Relaxed structures: GaAlIn2PAs3

In GaAlIn2PAs3, every P atom was replaced by N or Sb. Each began in the structure of GaAlIn2PAs3, and the atoms and the lattice relaxed within its symmetry.

GaAlIn2PAs3 (Pmm2), relaxed in r2SCAN (our DFT code):
{"group": "Pmm2", "cell": {"a": 4.111, "b": 8.249, "c": 5.858}, "sites": [["Al", "1c", 0.5, 0, 0.4977], ["As", "1a", 0, 0, 0.7299], ["As", "2h", 0.5, 0.2528, 0.2712], ["Ga", "1d", 0.5, 0.5, 0.5098], ["In", "2g", 0, 0.2562, 0.9956], ["P", "1b", 0, 0.5, 0.7291]]}

GaAlIn2PAs3 (Pmm2), relaxed in WC (GPAW):
{"group": "Pmm2", "cell": {"a": 4.109, "b": 8.242, "c": 5.837}, "sites": [["Al", "1c", 0.5, 0, 0.4974], ["As", "1a", 0, 0, 0.7308], ["As", "2h", 0.5, 0.2525, 0.2696], ["Ga", "1d", 0.5, 0.5, 0.5102], ["In", "2g", 0, 0.2562, 0.9955], ["P", "1b", 0, 0.5, 0.7314]]}

GaAlIn2PAs3 (Pmm2), relaxed in OFR2 (VASP):
{"group": "Pmm2", "cell": {"a": 4.095, "b": 8.215, "c": 5.834}, "sites": [["Al", "1c", 0.5, 0, 0.4974], ["As", "1a", 0, 0, 0.7305], ["As", "2h", 0.5, 0.2532, 0.2709], ["Ga", "1d", 0.5, 0.5, 0.51], ["In", "2g", 0, 0.2562, 0.9958], ["P", "1b", 0, 0.5, 0.7287]]}

GaAlIn2PAs3 (Pmm2), relaxed in r2SCANh (our DFT code):
{"group": "Pmm2", "cell": {"a": 4.101, "b": 8.229, "c": 5.846}, "sites": [["Al", "1c", 0.5, 0, 0.4976], ["As", "1a", 0, 0, 0.7303], ["As", "2h", 0.5, 0.2528, 0.2708], ["Ga", "1d", 0.5, 0.5, 0.5097], ["In", "2g", 0, 0.2561, 0.9957], ["P", "1b", 0, 0.5, 0.7293]]}

GaAlIn2PAs3 (Pmm2), relaxed in optB88-vdW (CP2K):
{"group": "Pmm2", "cell": {"a": 4.171, "b": 8.37, "c": 5.948}, "sites": [["Al", "1c", 0.5, 0, 0.4968], ["As", "1a", 0, 0, 0.7268], ["As", "2h", 0.5, 0.2517, 0.2717], ["Ga", "1d", 0.5, 0.5, 0.5117], ["In", "2g", 0, 0.2557, 0.9952], ["P", "1b", 0, 0.5, 0.7309]]}

GaAlIn2NAs3 (Pmm2), relaxed in r2SCAN (our DFT code):
{"group": "Pmm2", "cell": {"a": 3.929, "b": 8.065, "c": 5.549}, "sites": [["Al", "1c", 0.5, 0, 0.4804], ["As", "1a", 0, 0, 0.7352], ["As", "2h", 0.5, 0.2665, 0.2758], ["Ga", "1d", 0.5, 0.5, 0.5576], ["In", "2g", 0, 0.2845, 0.9715], ["N", "1b", 0, 0.5, 0.7322]]}

GaAlIn2NAs3 (Pmm2), relaxed in PBEsol (our DFT code):
{"group": "Pmm2", "cell": {"a": 3.91, "b": 8.057, "c": 5.535}, "sites": [["Al", "1c", 0.5, 0, 0.4776], ["As", "1a", 0, 0, 0.7364], ["As", "2h", 0.5, 0.2678, 0.276], ["Ga", "1d", 0.5, 0.5, 0.5614], ["In", "2g", 0, 0.2849, 0.9706], ["N", "1b", 0, 0.5, 0.7314]]}

GaAlIn2NAs3 (Pmm2), relaxed in HSE06 (our DFT code):
{"group": "Pmm2", "cell": {"a": 3.923, "b": 8.061, "c": 5.554}, "sites": [["Al", "1c", 0.5, 0, 0.4794], ["As", "1a", 0, 0, 0.7351], ["As", "2h", 0.5, 0.2667, 0.2751], ["Ga", "1d", 0.5, 0.5, 0.5589], ["In", "2g", 0, 0.2844, 0.9712], ["N", "1b", 0, 0.5, 0.734]]}

GaAlIn2NAs3 (Pmm2), relaxed in optB88-vdW (CP2K):
{"group": "Pmm2", "cell": {"a": 3.994, "b": 8.178, "c": 5.649}, "sites": [["Al", "1c", 0.5, 0, 0.4796], ["As", "1a", 0, 0, 0.7316], ["As", "2h", 0.5, 0.2654, 0.2759], ["Ga", "1d", 0.5, 0.5, 0.5598], ["In", "2g", 0, 0.2842, 0.9719], ["N", "1b", 0, 0.5, 0.7333]]}

GaAlIn2SbAs3 (Pmm2), relaxed in r2SCAN (our DFT code):
{"group": "Pmm2", "cell": {"a": 4.245, "b": 8.458, "c": 6.018}, "sites": [["Al", "1c", 0.5, 0, 0.5076], ["As", "1a", 0, 0, 0.7275], ["As", "2h", 0.5, 0.2427, 0.2696], ["Ga", "1d", 0.5, 0.5, 0.4763], ["In", "2g", 0, 0.2372, 0.009], ["Sb", "1b", 0, 0.5, 0.7313]]}

GaAlIn2SbAs3 (Pmm2), relaxed in WC (GPAW):
{"group": "Pmm2", "cell": {"a": 4.235, "b": 8.444, "c": 5.988}, "sites": [["Al", "1c", 0.5, 0, 0.5072], ["As", "1a", 0, 0, 0.728], ["As", "2h", 0.5, 0.2426, 0.2685], ["Ga", "1d", 0.5, 0.5, 0.4773], ["In", "2g", 0, 0.2371, 0.0088], ["Sb", "1b", 0, 0.5, 0.733]]}

GaAlIn2SbAs3 (Pmm2), relaxed in OFR2 (VASP):
{"group": "Pmm2", "cell": {"a": 4.225, "b": 8.416, "c": 5.982}, "sites": [["Al", "1c", 0.5, 0, 0.5081], ["As", "1a", 0, 0, 0.7284], ["As", "2h", 0.5, 0.2431, 0.2695], ["Ga", "1d", 0.5, 0.5, 0.4759], ["In", "2g", 0, 0.2378, 0.0089], ["Sb", "1b", 0, 0.5, 0.7307]]}

GaAlIn2SbAs3 (Pmm2), relaxed in HSE06 (our DFT code):
{"group": "Pmm2", "cell": {"a": 4.248, "b": 8.463, "c": 6.018}, "sites": [["Al", "1c", 0.5, 0, 0.5072], ["As", "1a", 0, 0, 0.728], ["As", "2h", 0.5, 0.2427, 0.269], ["Ga", "1d", 0.5, 0.5, 0.4769], ["In", "2g", 0, 0.2372, 0.0089], ["Sb", "1b", 0, 0.5, 0.7323]]}

GaAlIn2SbAs3 (Pmm2), relaxed in r2SCANh (our DFT code):
{"group": "Pmm2", "cell": {"a": 4.234, "b": 8.434, "c": 6.005}, "sites": [["Al", "1c", 0.5, 0, 0.5077], ["As", "1a", 0, 0, 0.7281], ["As", "2h", 0.5, 0.2428, 0.2693], ["Ga", "1d", 0.5, 0.5, 0.4763], ["In", "2g", 0, 0.2374, 0.009], ["Sb", "1b", 0, 0.5, 0.7314]]}

GaAlIn2SbAs3 (Pmm2), relaxed in optB88-vdW (CP2K):
{"group": "Pmm2", "cell": {"a": 4.311, "b": 8.596, "c": 6.117}, "sites": [["Al", "1c", 0.5, 0, 0.5064], ["As", "1a", 0, 0, 0.724], ["As", "2h", 0.5, 0.2414, 0.2701], ["Ga", "1d", 0.5, 0.5, 0.4783], ["In", "2g", 0, 0.236, 0.0086], ["Sb", "1b", 0, 0.5, 0.7338]]}
